Relaxed structures: Pb2CGe

In Pb2CGe, one C atom in 7 was replaced by B or N. All runs used one cell of 28 atoms, in which the atoms and the lattice relaxed.

B substituting for C in Pb2CGe (R3m), 1 in 7, relaxed in PBE (Quantum ESPRESSO):
{"group": "R3", "cell": {"a": 10.851, "c": 21.429}, "sites": [["B", "3a", 0, 0, 0.9988], ["C", "9b", 0.0465, 0.8087, 0.6666], ["C", "9b", 0.1457, 0.4303, 0.9988], ["Ge", "3a", 0, 0, 0.4972], ["Ge", "9b", 0.0498, 0.8051, 0.1623], ["Ge", "9b", 0.14, 0.4292, 0.4955], ["Pb", "3a", 0, 0, 0.3644], ["Pb", "3a", 0, 0, 0.8895], ["Pb", "9b", 0.0483, 0.8084, 0.0302], ["Pb", "9b", 0.052, 0.8118, 0.559], ["Pb", "9b", 0.1414, 0.4273, 0.3636], ["Pb", "9b", 0.1471, 0.4329, 0.8908]]}

N substituting for C in Pb2CGe (R3m), 1 in 7, relaxed in PBE (Quantum ESPRESSO):
{"group": "R3", "cell": {"a": 10.937, "c": 21.27}, "sites": [["C", "9b", 0.0453, 0.2368, 0.6674], ["C", "9b", 0.1438, 0.7136, 0.001], ["Ge", "3a", 0, 0, 0.5039], ["Ge", "9b", 0.0486, 0.2397, 0.169], ["Ge", "9b", 0.1421, 0.7113, 0.5035], ["N", "3a", 0, 0, 0.0019], ["Pb", "3a", 0, 0, 0.1097], ["Pb", "3a", 0, 0, 0.6366], ["Pb", "9b", 0.0447, 0.2366, 0.7758], ["Pb", "9b", 0.0476, 0.2371, 0.3026], ["Pb", "9b", 0.142, 0.7147, 0.6373], ["Pb", "9b", 0.1423, 0.7119, 0.1095]]}
